Relaxed structures: SnSi3

Hydrostatic pressure was applied to SnSi3. The atoms and the lattice relaxed at each pressure.

SnSi3 (P-4m2), relaxed in SG4 (VASP):
{"group": "P-4m2", "cell": {"a": 4.014, "c": 5.714}, "sites": [["Si", "1b", 0.5, 0.5, 0], ["Si", "2g", 0, 0.5, 0.7757], ["Sn", "1d", 0, 0, 0.5]]}

SnSi3 (P-4m2), relaxed in WC (GPAW):
{"group": "P-4m2", "cell": {"a": 4.027, "c": 5.731}, "sites": [["Si", "1b", 0.5, 0.5, 0], ["Si", "2g", 0, 0.5, 0.7747], ["Sn", "1d", 0, 0, 0.5]]}

SnSi3 (P-4m2), relaxed in vdW-DF-C09 (SIESTA):
{"group": "P-4m2", "cell": {"a": 4.061, "c": 5.78}, "sites": [["Si", "1b", 0.5, 0.5, 0], ["Si", "2g", 0, 0.5, 0.7745], ["Sn", "1d", 0, 0, 0.5]]}

SnSi3 (P-4m2), at 0.5 GPa, relaxed in r2SCAN (VASP):
{"group": "P-4m2", "cell": {"a": 4.025, "c": 5.739}, "sites": [["Si", "1b", 0.5, 0.5, 0], ["Si", "2g", 0, 0.5, 0.7747], ["Sn", "1d", 0, 0, 0.5]]}

SnSi3 (P-4m2), at 0.5 GPa, relaxed in PBEsol (VASP):
{"group": "P-4m2", "cell": {"a": 4.018, "c": 5.719}, "sites": [["Si", "1b", 0.5, 0.5, 0], ["Si", "2g", 0, 0.5, 0.7749], ["Sn", "1d", 0, 0, 0.5]]}

SnSi3 (P-4m2), at 0.5 GPa, relaxed in SG4 (VASP):
{"group": "P-4m2", "cell": {"a": 4.005, "c": 5.701}, "sites": [["Si", "1b", 0.5, 0.5, 0], ["Si", "2g", 0, 0.5, 0.7758], ["Sn", "1d", 0, 0, 0.5]]}

SnSi3 (P-4m2), at 0.5 GPa, relaxed in WC (GPAW):
{"group": "P-4m2", "cell": {"a": 4.019, "c": 5.719}, "sites": [["Si", "1b", 0.5, 0.5, 0], ["Si", "2g", 0, 0.5, 0.7748], ["Sn", "1d", 0, 0, 0.5]]}

SnSi3 (P-4m2), at 0.5 GPa, relaxed in vdW-DF-C09 (SIESTA):
{"group": "P-4m2", "cell": {"a": 4.051, "c": 5.767}, "sites": [["Si", "1b", 0.5, 0.5, 0], ["Si", "2g", 0, 0.5, 0.7747], ["Sn", "1d", 0, 0, 0.5]]}

SnSi3 (P-4m2), at 1 GPa, relaxed in r2SCAN (VASP):
{"group": "P-4m2", "cell": {"a": 4.017, "c": 5.727}, "sites": [["Si", "1b", 0.5, 0.5, 0], ["Si", "2g", 0, 0.5, 0.7748], ["Sn", "1d", 0, 0, 0.5]]}

SnSi3 (P-4m2), at 1 GPa, relaxed in PBEsol (VASP):
{"group": "P-4m2", "cell": {"a": 4.01, "c": 5.707}, "sites": [["Si", "1b", 0.5, 0.5, 0], ["Si", "2g", 0, 0.5, 0.775], ["Sn", "1d", 0, 0, 0.5]]}

SnSi3 (P-4m2), at 1 GPa, relaxed in SG4 (VASP):
{"group": "P-4m2", "cell": {"a": 3.997, "c": 5.69}, "sites": [["Si", "1b", 0.5, 0.5, 0], ["Si", "2g", 0, 0.5, 0.7759], ["Sn", "1d", 0, 0, 0.5]]}

SnSi3 (P-4m2), at 1 GPa, relaxed in WC (GPAW):
{"group": "P-4m2", "cell": {"a": 4.01, "c": 5.707}, "sites": [["Si", "1b", 0.5, 0.5, 0], ["Si", "2g", 0, 0.5, 0.7749], ["Sn", "1d", 0, 0, 0.5]]}

SnSi3 (P-4m2), at 1 GPa, relaxed in vdW-DF-C09 (SIESTA):
{"group": "P-4m2", "cell": {"a": 4.043, "c": 5.755}, "sites": [["Si", "1b", 0.5, 0.5, 0], ["Si", "2g", 0, 0.5, 0.7748], ["Sn", "1d", 0, 0, 0.5]]}

SnSi3 (P-4m2), at 2 GPa, relaxed in r2SCAN (VASP):
{"group": "P-4m2", "cell": {"a": 4.001, "c": 5.705}, "sites": [["Si", "1b", 0.5, 0.5, 0], ["Si", "2g", 0, 0.5, 0.775], ["Sn", "1d", 0, 0, 0.5]]}

SnSi3 (P-4m2), at 2 GPa, relaxed in PBEsol (VASP):
{"group": "P-4m2", "cell": {"a": 3.994, "c": 5.684}, "sites": [["Si", "1b", 0.5, 0.5, 0], ["Si", "2g", 0, 0.5, 0.7752], ["Sn", "1d", 0, 0, 0.5]]}

SnSi3 (P-4m2), at 2 GPa, relaxed in SG4 (VASP):
{"group": "P-4m2", "cell": {"a": 3.982, "c": 5.667}, "sites": [["Si", "1b", 0.5, 0.5, 0], ["Si", "2g", 0, 0.5, 0.776], ["Sn", "1d", 0, 0, 0.5]]}

SnSi3 (P-4m2), at 2 GPa, relaxed in WC (GPAW):
{"group": "P-4m2", "cell": {"a": 3.994, "c": 5.684}, "sites": [["Si", "1b", 0.5, 0.5, 0], ["Si", "2g", 0, 0.5, 0.7751], ["Sn", "1d", 0, 0, 0.5]]}

SnSi3 (P-4m2), at 2 GPa, relaxed in vdW-DF-C09 (SIESTA):
{"group": "P-4m2", "cell": {"a": 4.027, "c": 5.731}, "sites": [["Si", "1b", 0.5, 0.5, 0], ["Si", "2g", 0, 0.5, 0.7749], ["Sn", "1d", 0, 0, 0.5]]}
